Relaxed structures: W3MoO12

A uniaxial stress strained W3MoO12 along [010]. Positive strain is tensile. Indices refer to the conventional cell of the ordered crystal (Amm2). On the tetragonal axes of the simpler crystal in which Mo and W aren't told apart, [010] is of the type <100>. The atoms and the rest of the lattice relaxed, so that the only stress is the imposed one.

W3MoO12 (Amm2), relaxed in r2SCAN (VASP):
{"group": "Amm2", "cell": {"a": 5.311, "b": 10.62, "c": 7.964}, "sites": [["Mo", "2b", 0.5, 0, 0.4631], ["O", "2b", 0.5, 0, 0.2471], ["O", "2b", 0.5, 0, 0.7459], ["O", "4d", 0, 0.2481, 0.7548], ["O", "8f", 0.2502, 0.1251, 0.0017], ["O", "8f", 0.2505, 0.1245, 0.4984], ["W", "2b", 0.5, 0, 0.9646], ["W", "4d", 0, 0.2494, 0.5345]]}

W3MoO12 (Amm2), relaxed in PBE (GPAW):
{"group": "Amm2", "cell": {"a": 5.329, "b": 10.656, "c": 8.093}, "sites": [["Mo", "2b", 0.5, 0, 0.4618], ["O", "2b", 0.5, 0, 0.2501], ["O", "2b", 0.5, 0, 0.7491], ["O", "4d", 0, 0.2481, 0.7518], ["O", "8f", 0.2502, 0.1251, 0.0016], ["O", "8f", 0.2504, 0.1246, 0.4984], ["W", "2b", 0.5, 0, 0.9634], ["W", "4d", 0, 0.2494, 0.536]]}

W3MoO12 (Amm2), -2.4% uniaxial strain along [010], relaxed in r2SCAN (VASP):
{"group": "Amm2", "cell": {"a": 5.373, "b": 10.365, "c": 8.017}, "sites": [["Mo", "2b", 0.5, 0, 0.4606], ["O", "2b", 0.5, 0, 0.2464], ["O", "2b", 0.5, 0, 0.7454], ["O", "4d", 0, 0.2478, 0.7554], ["O", "8f", 0.2503, 0.1251, 0.0019], ["O", "8f", 0.2506, 0.1245, 0.4982], ["W", "2b", 0.5, 0, 0.9623], ["W", "4d", 0, 0.2492, 0.5371]]}

W3MoO12 (Amm2), -2.4% uniaxial strain along [010], relaxed in PBE (GPAW):
{"group": "Amm2", "cell": {"a": 5.388, "b": 10.398, "c": 8.166}, "sites": [["Mo", "2b", 0.5, 0, 0.4592], ["O", "2b", 0.5, 0, 0.2498], ["O", "2b", 0.5, 0, 0.7489], ["O", "4d", 0, 0.2478, 0.752], ["O", "8f", 0.2502, 0.1251, 0.0017], ["O", "8f", 0.2505, 0.1245, 0.4982], ["W", "2b", 0.5, 0, 0.9609], ["W", "4d", 0, 0.2492, 0.5387]]}

W3MoO12 (Amm2), -1.2% uniaxial strain along [010], relaxed in r2SCAN (VASP):
{"group": "Amm2", "cell": {"a": 5.343, "b": 10.493, "c": 7.988}, "sites": [["Mo", "2b", 0.5, 0, 0.4618], ["O", "2b", 0.5, 0, 0.2467], ["O", "2b", 0.5, 0, 0.7456], ["O", "4d", 0, 0.2479, 0.7552], ["O", "8f", 0.2503, 0.1251, 0.0018], ["O", "8f", 0.2506, 0.1245, 0.4983], ["W", "2b", 0.5, 0, 0.9634], ["W", "4d", 0, 0.2493, 0.5358]]}

W3MoO12 (Amm2), -1.2% uniaxial strain along [010], relaxed in PBE (GPAW):
{"group": "Amm2", "cell": {"a": 5.359, "b": 10.526, "c": 8.128}, "sites": [["Mo", "2b", 0.5, 0, 0.4605], ["O", "2b", 0.5, 0, 0.2499], ["O", "2b", 0.5, 0, 0.749], ["O", "4d", 0, 0.248, 0.7519], ["O", "8f", 0.2502, 0.1251, 0.0017], ["O", "8f", 0.2505, 0.1245, 0.4983], ["W", "2b", 0.5, 0, 0.9621], ["W", "4d", 0, 0.2493, 0.5374]]}

W3MoO12 (Amm2), +1.2% uniaxial strain along [010], relaxed in r2SCAN (VASP):
{"group": "Amm2", "cell": {"a": 5.28, "b": 10.747, "c": 7.94}, "sites": [["Mo", "2b", 0.5, 0, 0.4643], ["O", "2b", 0.5, 0, 0.2475], ["O", "2b", 0.5, 0, 0.7463], ["O", "4d", 0, 0.2482, 0.7545], ["O", "8f", 0.2502, 0.1251, 0.0017], ["O", "8f", 0.2505, 0.1245, 0.4985], ["W", "2b", 0.5, 0, 0.9658], ["W", "4d", 0, 0.2494, 0.5333]]}

W3MoO12 (Amm2), +1.2% uniaxial strain along [010], relaxed in PBE (GPAW):
{"group": "Amm2", "cell": {"a": 5.3, "b": 10.781, "c": 8.062}, "sites": [["Mo", "2b", 0.5, 0, 0.4631], ["O", "2b", 0.5, 0, 0.2503], ["O", "2b", 0.5, 0, 0.7493], ["O", "4d", 0, 0.2483, 0.7516], ["O", "8f", 0.2502, 0.1251, 0.0015], ["O", "8f", 0.2504, 0.1246, 0.4985], ["W", "2b", 0.5, 0, 0.9645], ["W", "4d", 0, 0.2494, 0.5348]]}

W3MoO12 (Amm2), +2.4% uniaxial strain along [010], relaxed in r2SCAN (VASP):
{"group": "Amm2", "cell": {"a": 5.249, "b": 10.875, "c": 7.916}, "sites": [["Mo", "2b", 0.5, 0, 0.4656], ["O", "2b", 0.5, 0, 0.2479], ["O", "2b", 0.5, 0, 0.7466], ["O", "4d", 0, 0.2484, 0.7541], ["O", "8f", 0.2502, 0.1251, 0.0016], ["O", "8f", 0.2505, 0.1246, 0.4986], ["W", "2b", 0.5, 0, 0.967], ["W", "4d", 0, 0.2495, 0.5319]]}

W3MoO12 (Amm2), +2.4% uniaxial strain along [010], relaxed in PBE (GPAW):
{"group": "Amm2", "cell": {"a": 5.271, "b": 10.909, "c": 8.032}, "sites": [["Mo", "2b", 0.5, 0, 0.4645], ["O", "2b", 0.5, 0, 0.2506], ["O", "2b", 0.5, 0, 0.7495], ["O", "4d", 0, 0.2484, 0.7514], ["O", "8f", 0.2502, 0.1251, 0.0014], ["O", "8f", 0.2504, 0.1246, 0.4986], ["W", "2b", 0.5, 0, 0.9657], ["W", "4d", 0, 0.2495, 0.5334]]}

W3MoO12 (Amm2), +2.4% uniaxial strain along [010], other dimensions held, relaxed in r2SCAN (VASP):
{"group": "Amm2", "cell": {"a": 5.311, "b": 10.875, "c": 7.964}, "sites": [["Mo", "2b", 0.5, 0, 0.4665], ["O", "2b", 0.5, 0, 0.2502], ["O", "2b", 0.5, 0, 0.7488], ["O", "4d", 0, 0.2486, 0.752], ["O", "8f", 0.2502, 0.125, 0.0014], ["O", "8f", 0.2504, 0.1246, 0.4987], ["W", "2b", 0.5, 0, 0.9677], ["W", "4d", 0, 0.2495, 0.5312]]}

W3MoO12 (Amm2), +2.4% uniaxial strain along [010], other dimensions held, relaxed in PBE (GPAW):
{"group": "Amm2", "cell": {"a": 5.329, "b": 10.909, "c": 8.096}, "sites": [["Mo", "2b", 0.5, 0, 0.4651], ["O", "2b", 0.5, 0, 0.2531], ["O", "2b", 0.5, 0, 0.7519], ["O", "4d", 0, 0.2485, 0.749], ["O", "8f", 0.2502, 0.125, 0.0013], ["O", "8f", 0.2503, 0.1247, 0.4986], ["W", "2b", 0.5, 0, 0.9663], ["W", "4d", 0, 0.2495, 0.5329]]}
